Relaxed structures: IrNiSe4

In IrNiSe4, one Se atom in 24 (next to 2 Ir and 1 Ni) was replaced by S, Cl or Te. All runs used one cell of 36 atoms, in which the atoms and the lattice relaxed.

IrNiSe4 (C2/m), relaxed in BEEF-vdW (VASP):
{"group": "C2/m", "cell": {"a": 12.155, "b": 3.698, "c": 6.373, "beta": 121.59}, "sites": [["Ir", "2d", 0, 0.5, 0.5], ["Ni", "2a", 0, 0, 0], ["Se", "4i", 0.1192, 0.5, 0.277], ["Se", "4i", 0.1244, 0, 0.7953]]}

IrNiSe4 (C2/m), relaxed in HSE06+D3(BJ) (our DFT code):
{"group": "C2/m", "cell": {"a": 11.371, "b": 3.59, "c": 6.209, "beta": 122.91}, "sites": [["Ir", "2d", 0, 0.5, 0.5], ["Ni", "2a", 0, 0, 0], ["Se", "4i", 0.1268, 0.5, 0.9682], ["Se", "4i", 0.1305, 0, 0.4547]]}

S substituting for Se (next to 2 Ir and 1 Ni) in IrNiSe4 (C2/m), 1 in 24, relaxed in r2SCAN+D3(BJ) (our DFT code):
36
Lattice="2.6049 5.4277 5.2745 2.6049 -5.4277 5.2745 11.7941 0 -0.0779" pbc="T T T"
Ni 11.796 0.006 -0.067
Se 9.638 0.011 1.001
Se 6.432 -0.007 1.429
Ir 10.152 -1.809 2.585
Ir 4.266 -0.003 2.618
Ir 10.142 1.839 2.593
Se 7.964 1.8 3.745
Se 2.095 -3.617 3.792
Se 7.984 -1.809 3.755
Se 2.095 -0.001 3.792
Se 2.078 3.618 3.801
S 10.541 3.618 4.082
Se 10.657 -3.633 4.168
Se 4.776 -1.809 4.211
Se 10.657 0.015 4.168
Se 4.764 1.806 4.216
Ni 8.502 -3.619 5.236
Ni 8.502 0.001 5.236
Ni 14.401 1.803 5.207
Ni 8.529 3.618 5.194
Ni 2.612 -1.809 5.277
Se 12.235 -1.809 6.247
Se 6.348 -3.618 6.313
Se 6.348 0 6.313
Se 12.243 1.798 6.275
Se 6.378 3.618 6.296
Se 14.92 -3.607 6.696
Se 9.02 -1.809 6.723
Se 14.92 -0.011 6.696
Se 9.037 1.816 6.704
Se 14.92 3.618 6.685
Ir 6.853 -1.809 7.907
Ir 12.747 -0.029 7.867
Ir 6.871 1.812 7.893
Se 10.569 0.009 9.019
Se 7.369 0.004 9.49

S substituting for Se (next to 2 Ir and 1 Ni) in IrNiSe4 (C2/m), 1 in 24, relaxed in rVV10 (our DFT code):
36
Lattice="2.654 5.5486 5.381 2.654 -5.5486 5.381 12.0282 0 -0.0853" pbc="T T T"
Ni 12.029 0.005 -0.074
Se 9.82 0.011 1.025
Se 6.563 -0.007 1.458
Ir 10.355 -1.85 2.635
Ir 10.345 1.882 2.642
Ir 4.348 -0.002 2.669
Se 8.14 -1.85 3.824
Se 8.117 1.839 3.814
Se 2.131 -3.698 3.865
Se 2.131 -0.002 3.865
Se 2.111 3.699 3.874
Se 10.876 -3.717 4.245
Se 10.876 0.017 4.245
S 10.752 3.699 4.15
Se 4.877 -1.85 4.288
Se 4.864 1.847 4.294
Ni 8.667 -3.7 5.339
Ni 8.667 0.001 5.339
Ni 14.683 1.844 5.307
Ni 8.7 3.699 5.293
Ni 2.663 -1.85 5.384
Se 6.461 -3.698 6.443
Se 12.467 -1.85 6.372
Se 6.461 -0.001 6.443
Se 12.474 1.838 6.406
Se 6.496 3.699 6.426
Se 15.217 -3.687 6.83
Se 15.217 -0.012 6.83
Se 9.216 1.856 6.839
Se 15.218 3.699 6.818
Se 9.197 -1.85 6.86
Ir 12.999 -0.033 8.023
Ir 6.981 -1.85 8.066
Ir 7.002 1.852 8.05
Se 10.771 0.01 9.195
Se 7.518 0.003 9.675

S substituting for Se (next to 2 Ir and 1 Ni) in IrNiSe4 (C2/m), 1 in 24, relaxed in BEEF-vdW (VASP):
36
Lattice="2.7284 5.5337 5.4175 2.7284 -5.5337 5.4175 12.1482 0 0.0213" pbc="T T T"
Ni 12.151 0.006 0.034
Se 9.953 0.012 1.135
Se 6.613 -0.009 1.499
Ir 10.479 -1.845 2.734
Ir 4.419 -0.003 2.715
Ir 10.468 1.879 2.737
Se 2.219 -3.688 3.913
Se 8.282 -1.845 3.928
Se 2.219 -0.001 3.913
Se 8.258 1.834 3.914
Se 2.202 3.689 3.925
S 10.868 3.689 4.231
Se 10.996 -3.708 4.329
Se 4.941 -1.845 4.324
Se 10.996 0.018 4.329
Se 4.93 1.84 4.329
Ni 8.802 -3.691 5.429
Ni 2.737 -1.845 5.419
Ni 8.802 0.002 5.429
Ni 8.831 3.689 5.38
Ni 14.88 1.838 5.452
Se 6.609 -3.688 6.539
Se 12.67 -1.845 6.514
Se 6.609 -0.001 6.539
Se 6.643 3.689 6.52
Se 12.681 1.833 6.552
Se 9.322 -1.845 6.937
Se 9.341 1.854 6.916
Se 15.4 -3.676 6.962
Se 15.4 -0.013 6.962
Se 15.4 3.689 6.952
Ir 7.127 -1.845 8.149
Ir 7.147 1.848 8.133
Ir 13.196 -0.034 8.155
Se 10.987 0.011 9.332
Se 7.658 0.004 9.746

S substituting for Se (next to 2 Ir and 1 Ni) in IrNiSe4 (C2/m), 1 in 24, relaxed in HSE06+D3(BJ) (our DFT code):
36
Lattice="2.4267 5.375 5.1267 2.4267 -5.375 5.1267 11.3887 0 -0.2738" pbc="T T T"
Ni 11.388 0.007 -0.265
Se 9.266 0.014 0.79
Se 6.221 -0.003 1.319
Ir 9.759 -1.792 2.362
Ir 9.751 1.818 2.375
Ir 4.073 -0.003 2.493
Se 7.61 -1.792 3.521
Se 7.595 1.784 3.514
Se 1.921 -3.581 3.657
Se 1.921 -0.002 3.657
Se 1.903 3.583 3.666
Se 10.242 -3.594 3.939
Se 10.242 0.011 3.939
S 10.147 3.583 3.865
Se 4.56 -1.792 4.074
Se 4.548 1.787 4.081
Ni 13.815 1.785 4.862
Ni 8.119 -3.583 4.99
Ni 8.119 0 4.99
Ni 8.154 3.583 4.95
Ni 2.434 -1.792 5.13
Se 11.691 -1.792 5.897
Se 11.693 1.778 5.917
Se 6.035 3.583 6.028
Se 5.999 -3.581 6.05
Se 5.999 -0.002 6.05
Se 14.33 -3.573 6.338
Se 14.33 -0.011 6.338
Se 14.329 3.583 6.326
Se 8.648 1.795 6.446
Se 8.631 -1.792 6.465
Ir 12.177 -0.026 7.501
Ir 6.482 -1.792 7.634
Ir 6.499 1.795 7.619
Se 10.021 0.007 8.641
Se 6.975 0.005 9.208

Cl substituting for Se (next to 2 Ir and 1 Ni) in IrNiSe4 (C2/m), 1 in 24, relaxed in r2SCAN+D3(BJ) (our DFT code):
36
Lattice="2.6429 5.4426 5.2882 2.6429 -5.4426 5.2882 11.8771 0 -0.0337" pbc="T T T"
Ni 0.015 0.01 0.012
Se 9.732 0.033 1.066
Se 6.457 -0.016 1.445
Ir 10.232 -1.814 2.627
Ir 4.281 -0.016 2.624
Ir 10.21 1.801 2.599
Se 2.121 -3.628 3.811
Se 8.063 -1.814 3.791
Se 2.121 0 3.811
Se 8.038 1.802 3.777
Se 2.147 3.628 3.829
Se 10.735 -3.634 4.21
Se 4.808 -1.814 4.234
Se 10.735 0.006 4.21
Se 4.81 1.797 4.212
Cl 10.774 3.628 4.183
Ni 8.574 -3.63 5.27
Ni 2.645 -1.814 5.293
Ni 8.574 0.002 5.27
Ni 2.658 1.804 5.301
Ni 8.541 3.628 5.258
Se 6.424 -3.628 6.341
Se 12.361 -1.814 6.318
Se 6.424 0 6.341
Se 6.414 3.628 6.331
Se 12.375 1.781 6.354
Se 15.049 -3.621 6.748
Se 15.049 -0.007 6.748
Se 9.1 1.83 6.733
Se 15.054 3.628 6.738
Se 9.106 -1.814 6.753
Ir 6.934 -1.814 7.929
Ir 12.853 0.013 7.887
Ir 6.924 1.83 7.912
Se 10.681 0.012 9.065
Se 7.453 0.017 9.5

Cl substituting for Se (next to 2 Ir and 1 Ni) in IrNiSe4 (C2/m), 1 in 24, relaxed in rVV10 (our DFT code):
36
Lattice="2.6796 5.5609 5.3893 2.6796 -5.5609 5.3893 12.0965 0 -0.0615" pbc="T T T"
Ni 0.012 0.007 0.008
Se 9.892 0.033 1.068
Se 6.576 -0.021 1.467
Ir 10.397 1.834 2.625
Ir 10.41 -1.854 2.657
Ir 4.35 -0.015 2.669
Se 8.196 -1.854 3.846
Se 8.183 1.852 3.835
Se 2.143 -3.71 3.878
Se 2.143 0.002 3.878
Se 2.176 3.707 3.886
Cl 11.007 3.707 4.233
Se 10.934 -3.712 4.269
Se 4.893 -1.854 4.307
Se 10.934 0.005 4.269
Se 4.9 1.837 4.282
Ni 14.776 -1.854 5.333
Ni 8.724 -3.711 5.358
Ni 8.724 0.004 5.358
Ni 2.691 1.846 5.397
Ni 8.675 3.707 5.358
Se 12.568 -1.854 6.425
Se 6.522 -3.708 6.455
Se 6.522 0.001 6.455
Se 12.571 1.821 6.457
Se 6.491 3.707 6.46
Se 15.316 3.707 6.842
Se 15.317 -3.703 6.853
Se 9.267 -1.854 6.875
Se 15.317 -0.004 6.853
Se 9.256 1.874 6.856
Ir 13.076 0.019 8.014
Ir 7.045 -1.854 8.07
Ir 7.03 1.869 8.058
Se 10.862 0.001 9.224
Se 7.58 0.016 9.671

Cl substituting for Se (next to 2 Ir and 1 Ni) in IrNiSe4 (C2/m), 1 in 24, relaxed in BEEF-vdW (VASP):
36
Lattice="2.7735 5.5466 5.431 2.7735 -5.5466 5.431 12.2554 0 0.0697" pbc="T T T"
Ni 0.015 0.007 0.012
Se 10.063 0.031 1.201
Se 6.644 -0.02 1.519
Ir 4.434 -0.015 2.72
Ir 10.561 1.828 2.742
Ir 10.578 -1.849 2.779
Se 2.247 -3.701 3.934
Se 2.247 0.003 3.934
Se 2.283 3.698 3.95
Se 8.378 -1.849 3.968
Se 8.362 1.843 3.953
Se 4.977 -1.849 4.346
Se 4.985 1.832 4.323
Cl 11.196 3.698 4.338
Se 11.096 -3.705 4.376
Se 11.096 0.007 4.376
Ni 2.788 1.842 5.443
Ni 8.895 -3.701 5.465
Ni 15.027 -1.849 5.504
Ni 8.895 0.003 5.465
Ni 8.843 3.698 5.465
Se 6.702 -3.697 6.563
Se 12.827 -1.849 6.593
Se 6.702 -0.001 6.563
Se 12.836 1.818 6.632
Se 6.673 3.698 6.566
Se 9.418 1.868 6.95
Se 15.559 -3.693 7.011
Se 9.43 -1.849 6.966
Se 15.559 -0.004 7.011
Se 15.563 3.698 7.01
Ir 7.227 -1.849 8.167
Ir 13.335 0.021 8.173
Ir 7.208 1.864 8.151
Se 11.135 0.006 9.384
Se 7.758 0.017 9.754

Cl substituting for Se (next to 2 Ir and 1 Ni) in IrNiSe4 (C2/m), 1 in 24, relaxed in HSE06+D3(BJ) (our DFT code):
36
Lattice="2.4505 5.3994 5.1328 2.4505 -5.3994 5.1328 11.4394 0 -0.246" pbc="T T T"
Ni 0.012 0.014 0.013
Se 9.332 0.045 0.845
Se 6.232 -0.009 1.327
Ir 9.809 -1.8 2.383
Ir 9.793 1.803 2.381
Ir 4.08 -0.014 2.492
Se 7.66 -1.8 3.533
Se 7.627 1.78 3.53
Se 1.936 -3.598 3.667
Se 1.936 -0.002 3.667
Se 1.962 3.6 3.686
Cl 10.298 3.6 3.939
Se 10.288 -3.599 3.958
Se 10.288 -0.001 3.958
Se 4.58 -1.8 4.086
Se 4.577 1.779 4.07
Ni 8.161 -3.597 5.006
Ni 8.161 -0.003 5.006
Ni 8.15 3.6 4.99
Ni 2.455 -1.8 5.138
Ni 2.462 1.786 5.146
Se 11.767 -1.8 5.938
Se 11.782 1.755 5.978
Se 6.056 3.6 6.046
Se 6.046 -3.596 6.067
Se 6.046 -0.003 6.067
Se 14.413 -3.591 6.368
Se 14.413 -0.009 6.368
Se 14.416 3.6 6.35
Se 8.684 -1.8 6.477
Se 8.682 1.809 6.459
Ir 12.244 -0.003 7.514
Ir 6.537 -1.8 7.646
Ir 6.531 1.814 7.625
Se 10.078 0.02 8.663
Se 7.027 0.021 9.202

Te substituting for Se (next to 2 Ir and 1 Ni) in IrNiSe4 (C2/m), 1 in 24, relaxed in r2SCAN+D3(BJ) (our DFT code):
36
Lattice="2.6271 5.4574 5.322 2.6271 -5.4574 5.322 11.8527 0 -0.0592" pbc="T T T"
Se 9.701 -0.024 1.013
Se 6.425 0.009 1.476
Ir 10.203 -1.819 2.615
Ir 4.257 0.004 2.644
Ir 10.213 1.796 2.608
Se 2.099 -3.643 3.835
Se 8.033 -1.819 3.802
Se 2.099 0.004 3.835
Se 8.05 1.829 3.817
Se 2.123 3.638 3.826
Se 10.714 -3.622 4.208
Se 4.766 -1.819 4.232
Se 10.714 -0.017 4.208
Se 4.783 1.825 4.224
Te 10.843 3.638 4.3
Ni 8.554 -3.637 5.29
Ni 14.47 -1.819 5.258
Ni 8.554 -0.002 5.29
Ni 2.63 1.828 5.31
Ni 8.514 3.638 5.345
Se 12.328 1.843 6.335
Se 6.391 -3.639 6.363
Se 12.325 -1.819 6.356
Se 6.391 0.001 6.363
Se 6.339 3.638 6.394
Se 14.996 -3.652 6.729
Se 14.996 0.014 6.729
Se 15.007 3.638 6.748
Se 9.073 -1.819 6.77
Se 9.052 1.81 6.798
Ir 6.913 -1.819 7.947
Ir 12.84 0.024 7.93
Ir 6.885 1.815 7.966
Se 10.677 -0.009 9.139
Se 7.41 -0.006 9.546
Ni 5.257 -0.008 10.633

Te substituting for Se (next to 2 Ir and 1 Ni) in IrNiSe4 (C2/m), 1 in 24, relaxed in rVV10 (our DFT code):
36
Lattice="2.6769 5.5803 5.435 2.6769 -5.5803 5.435 12.0784 0 -0.0609" pbc="T T T"
Se 9.881 -0.019 1.044
Se 6.549 0.01 1.506
Ir 10.398 -1.86 2.67
Ir 4.339 0.003 2.699
Ir 10.402 1.837 2.663
Se 2.136 -3.725 3.917
Se 8.18 -1.86 3.879
Se 2.136 0.005 3.917
Se 8.192 1.866 3.893
Se 2.17 3.72 3.908
Se 10.928 -3.703 4.288
Se 4.869 -1.86 4.314
Se 10.928 -0.017 4.288
Se 4.889 1.863 4.305
Te 11.046 3.72 4.385
Ni 8.714 -3.718 5.401
Ni 14.746 -1.86 5.37
Ni 8.714 -0.002 5.401
Ni 2.685 1.866 5.426
Ni 8.669 3.72 5.454
Se 6.501 -3.72 6.507
Se 12.548 -1.86 6.499
Se 6.501 0 6.507
Se 12.558 1.879 6.479
Se 6.445 3.72 6.537
Se 15.286 -3.732 6.876
Se 9.253 -1.86 6.911
Se 15.286 0.012 6.876
Se 9.226 1.85 6.941
Se 15.298 3.72 6.891
Ir 7.05 -1.86 8.116
Ir 13.079 0.023 8.098
Ir 7.016 1.857 8.134
Se 10.869 -0.006 9.328
Se 7.566 -0.003 9.74
Ni 5.362 -0.006 10.861

Te substituting for Se (next to 2 Ir and 1 Ni) in IrNiSe4 (C2/m), 1 in 24, relaxed in BEEF-vdW (VASP):
36
Lattice="2.7521 5.567 5.4705 2.7521 -5.567 5.4705 12.1978 0 0.0472" pbc="T T T"
Se 10.008 -0.021 1.153
Se 6.6 0.011 1.549
Ir 4.404 0.003 2.742
Ir 10.524 -1.856 2.766
Ir 10.537 1.83 2.768
Se 2.22 -3.716 3.965
Se 8.329 -1.856 3.983
Se 2.22 0.005 3.965
Se 8.347 1.865 4
Se 2.244 3.711 3.951
Se 4.927 -1.856 4.343
Se 4.943 1.861 4.335
Se 11.054 -3.691 4.376
Se 11.054 -0.02 4.376
Te 11.181 3.711 4.475
Ni 8.853 -3.709 5.492
Ni 14.94 -1.856 5.514
Ni 8.853 -0.003 5.492
Ni 2.753 1.863 5.457
Ni 8.81 3.711 5.549
Se 6.65 -3.713 6.596
Se 6.65 0.001 6.596
Se 12.76 1.876 6.624
Se 6.591 3.711 6.629
Se 12.761 -1.856 6.654
Se 15.469 -3.726 7.004
Se 9.374 -1.856 6.992
Se 15.469 0.015 7.004
Se 9.352 1.844 7.02
Se 15.478 3.711 7.018
Ir 7.186 -1.856 8.192
Ir 13.289 0.025 8.238
Ir 7.156 1.853 8.212
Se 11.1 -0.01 9.471
Se 7.695 -0.006 9.805
Ni 5.505 -0.008 10.928

Te substituting for Se (next to 2 Ir and 1 Ni) in IrNiSe4 (C2/m), 1 in 24, relaxed in HSE06+D3(BJ) (our DFT code):
36
Lattice="2.4462 5.4022 5.1775 2.4462 -5.4022 5.1775 11.437 0 -0.2551" pbc="T T T"
Se 9.324 -0.029 0.802
Se 6.212 0.002 1.363
Ir 9.803 -1.801 2.398
Ir 9.804 1.774 2.38
Ir 4.065 0.006 2.527
Se 7.651 -1.801 3.574
Se 7.659 1.808 3.583
Se 1.927 -3.608 3.707
Se 1.927 0.006 3.707
Se 1.958 3.601 3.697
Se 10.291 -3.59 3.979
Se 10.291 -0.012 3.979
Se 4.555 -1.801 4.106
Se 4.576 1.807 4.097
Te 10.385 3.601 4.052
Ni 13.875 -1.801 4.919
Ni 8.165 -3.603 5.047
Ni 8.165 0.002 5.047
Ni 8.114 3.601 5.098
Ni 2.455 1.811 5.168
Ni 2.455 5.392 5.168
Se 11.758 -1.801 5.996
Se 11.77 1.83 5.98
Se 6.039 -3.604 6.109
Se 6.039 0.002 6.109
Se 5.984 3.601 6.147
Se 14.394 -3.615 6.379
Se 14.394 0.014 6.379
Se 14.407 3.601 6.397
Se 8.68 -1.801 6.51
Se 8.658 1.798 6.54
Ir 12.25 0.027 7.558
Ir 6.542 -1.801 7.685
Ir 6.512 1.795 7.705
Se 10.105 -0.007 8.761
Se 7.022 -0.007 9.275
